Relaxed structures: Y2ScInN4

In Y2ScInN4, every In atom was replaced by Al or Ga. Each began in the structure of Y2ScInN4, and the atoms and the lattice relaxed within its symmetry.

Y2ScInN4 (P4mm), relaxed in LDA (CP2K):
{"group": "P4mm", "cell": {"a": 3.324, "c": 9.32}, "sites": [["In", "1a", 0, 0, 0.4917], ["N", "1a", 0, 0, 0.2529], ["N", "1a", 0, 0, 0.7519], ["N", "1b", 0.5, 0.5, 0.0139], ["N", "1b", 0.5, 0.5, 0.4905], ["Sc", "1b", 0.5, 0.5, 0.2527], ["Y", "1a", 0, 0, 0.007], ["Y", "1b", 0.5, 0.5, 0.7394]]}

Y2ScAlN4 (P4mm), unstable to distortion according to a learned potential, relaxed in PBEsol (VASP):
{"group": "P4mm", "cell": {"a": 3.308, "c": 9.055}, "sites": [["Al", "1a", 0, 0, 0.4939], ["N", "1a", 0, 0, 0.272], ["N", "1a", 0, 0, 0.7195], ["N", "1b", 0.5, 0.5, 0.0076], ["N", "1b", 0.5, 0.5, 0.4901], ["Sc", "1b", 0.5, 0.5, 0.2684], ["Y", "1a", 0, 0, 0.0135], ["Y", "1b", 0.5, 0.5, 0.7349]]}

Y2ScAlN4 (P4mm), unstable to distortion according to a learned potential, relaxed in r2SCAN (VASP):
{"group": "P4mm", "cell": {"a": 3.332, "c": 9.103}, "sites": [["Al", "1a", 0, 0, 0.4939], ["N", "1a", 0, 0, 0.2739], ["N", "1a", 0, 0, 0.7168], ["N", "1b", 0.5, 0.5, 0.0077], ["N", "1b", 0.5, 0.5, 0.4901], ["Sc", "1b", 0.5, 0.5, 0.2699], ["Y", "1a", 0, 0, 0.0142], ["Y", "1b", 0.5, 0.5, 0.7336]]}

Y2ScAlN4 (P4mm), unstable to distortion according to a learned potential, relaxed in LDA (CP2K):
{"group": "P4mm", "cell": {"a": 3.28, "c": 8.976}, "sites": [["Al", "1a", 0, 0, 0.4937], ["N", "1a", 0, 0, 0.2719], ["N", "1a", 0, 0, 0.7191], ["N", "1b", 0.5, 0.5, 0.0076], ["N", "1b", 0.5, 0.5, 0.4901], ["Sc", "1b", 0.5, 0.5, 0.2685], ["Y", "1a", 0, 0, 0.0137], ["Y", "1b", 0.5, 0.5, 0.7354]]}

Y2ScGaN4 (P4mm), unstable to distortion according to a learned potential, relaxed in r2SCAN (VASP):
{"group": "P4mm", "cell": {"a": 3.356, "c": 9.131}, "sites": [["Ga", "1a", 0, 0, 0.4924], ["N", "1a", 0, 0, 0.2684], ["N", "1a", 0, 0, 0.7315], ["N", "1b", 0.5, 0.5, 0.0103], ["N", "1b", 0.5, 0.5, 0.4897], ["Sc", "1b", 0.5, 0.5, 0.2655], ["Y", "1a", 0, 0, 0.0096], ["Y", "1b", 0.5, 0.5, 0.7325]]}

Y2ScGaN4 (P4mm), unstable to distortion according to a learned potential, relaxed in LDA (CP2K):
{"group": "P4mm", "cell": {"a": 3.297, "c": 9.04}, "sites": [["Ga", "1a", 0, 0, 0.4899], ["N", "1a", 0, 0, 0.2665], ["N", "1a", 0, 0, 0.7388], ["N", "1b", 0.5, 0.5, 0.0135], ["N", "1b", 0.5, 0.5, 0.4894], ["Sc", "1b", 0.5, 0.5, 0.2617], ["Y", "1a", 0, 0, 0.008], ["Y", "1b", 0.5, 0.5, 0.7323]]}

Y2ScGaN4 (P4mm), held on the lattice of Y2ScInN4, relaxed in PBEsol (VASP):
{"group": "P4mm", "cell": {"a": 3.352, "c": 9.389}, "sites": [["Ga", "1a", 0, 0, 0.4809], ["N", "1a", 0, 0, 0.2671], ["N", "1a", 0, 0, 0.7475], ["N", "1b", 0.5, 0.5, 0.0215], ["N", "1b", 0.5, 0.5, 0.4884], ["Sc", "1b", 0.5, 0.5, 0.259], ["Y", "1a", 0, 0, 0.0074], ["Y", "1b", 0.5, 0.5, 0.7283]]}

Y2ScGaN4 (P4mm), held on the lattice of Y2ScInN4, relaxed in r2SCAN (VASP):
{"group": "P4mm", "cell": {"a": 3.379, "c": 9.437}, "sites": [["Ga", "1a", 0, 0, 0.4841], ["N", "1a", 0, 0, 0.269], ["N", "1a", 0, 0, 0.7402], ["N", "1b", 0.5, 0.5, 0.0192], ["N", "1b", 0.5, 0.5, 0.4884], ["Sc", "1b", 0.5, 0.5, 0.2628], ["Y", "1a", 0, 0, 0.0087], ["Y", "1b", 0.5, 0.5, 0.7276]]}

Y2ScGaN4 (P4mm), held on the lattice of Y2ScInN4, relaxed in LDA (CP2K):
{"group": "P4mm", "cell": {"a": 3.324, "c": 9.32}, "sites": [["Ga", "1a", 0, 0, 0.4807], ["N", "1a", 0, 0, 0.2664], ["N", "1a", 0, 0, 0.7487], ["N", "1b", 0.5, 0.5, 0.022], ["N", "1b", 0.5, 0.5, 0.4882], ["Sc", "1b", 0.5, 0.5, 0.2585], ["Y", "1a", 0, 0, 0.0072], ["Y", "1b", 0.5, 0.5, 0.7284]]}
